Relaxed structures: Nb2W3Mo2

The amount of Ta in Nb2W3Mo2 was varied, by putting it in place of one Mo atom (site 1 of 2) in cells of 28 and 14 atoms. In each cell the atoms and the lattice relaxed.

Ta substituting for Mo (site 1 of 2) in Nb2W3Mo2 (Fmm2), 12.5% Ta, relaxed in PBE (VASP):
28
Lattice="-3.1997 4.546 0.0029 -3.1997 -4.546 -0.0029 0 -2.2628 15.9902" pbc="T T T"
Nb -3.2 -4.546 0.076
Nb -4.8 -2.273 0.088
Nb -1.6 -2.272 0.077
Nb -3.2 0 0.079
W -3.208 -2.272 2.385
W -4.8 0.011 2.409
W -1.6 -0.009 2.409
W -3.191 2.274 2.388
Mo -3.2 -4.543 4.627
Mo -4.8 -2.27 4.62
Ta -1.6 -2.27 4.637
Mo -3.2 0.003 4.63
Mo -3.21 -2.268 6.871
Mo -4.8 0.006 6.854
Mo -1.6 0.002 6.854
Mo -3.189 2.278 6.874
W -3.199 -4.54 9.079
W -4.8 -2.267 9.076
W -1.6 -2.267 9.08
W -3.2 0.006 9.081
W -3.2 -2.266 11.302
W -4.8 0.006 11.3
W -1.6 0.009 11.3
W -3.2 2.281 11.305
Nb -3.2 -4.538 13.619
Nb -4.8 -2.265 13.618
Nb -1.6 -2.264 13.615
Nb -3.2 0.008 13.622

Ta substituting for Mo (site 1 of 2) in Nb2W3Mo2 (Fmm2), 25% Ta, relaxed in PBE (VASP):
14
Lattice="-3.2089 0 0 0 4.5408 0 0 -2.2704 -16.0406" pbc="T T T"
Nb -1.604 0 -15.966
Nb 0 2.27 -15.975
W 0 0 -13.679
W -1.604 2.27 -13.636
Ta -1.604 0 -11.394
Mo 0 2.27 -11.395
Mo -1.604 2.27 -9.155
Mo 0 0 -9.117
W -1.604 0 -6.923
W 0 2.27 -6.917
W 0 0 -4.695
W -1.604 2.27 -4.702
Nb -1.604 0 -2.389
Nb 0 2.27 -2.381
